Relaxed structures: PdPt

The Pt and Pd atoms of PdPt were arranged in different patterns on the sites that they share. All patterns used one cell of 8 atoms, and the atoms and the lattice relaxed.

PdPt (P4/mmm), relaxed in LDA (VASP):
{"group": "P4/mmm", "cell": {"a": 2.739, "c": 3.862}, "sites": [["Pd", "1d", 0.5, 0.5, 0.5], ["Pt", "1a", 0, 0, 0]]}

PdPt (Imma), relaxed in LDA (VASP):
{"group": "Imma", "cell": {"a": 5.471, "b": 7.736, "c": 5.476}, "sites": [["Pd", "4b", 0, 0, 0.5], ["Pd", "4c", 0.25, 0.25, 0.25], ["Pt", "4a", 0, 0, 0], ["Pt", "4d", 0.25, 0.25, 0.75]]}

PdPt (Fd-3m), relaxed in LDA (VASP):
{"group": "Fd-3m", "origin": 2, "cell": {"a": 7.74}, "sites": [["Pd", "16d", 0, 0, 0.5], ["Pt", "16c", 0, 0, 0]]}
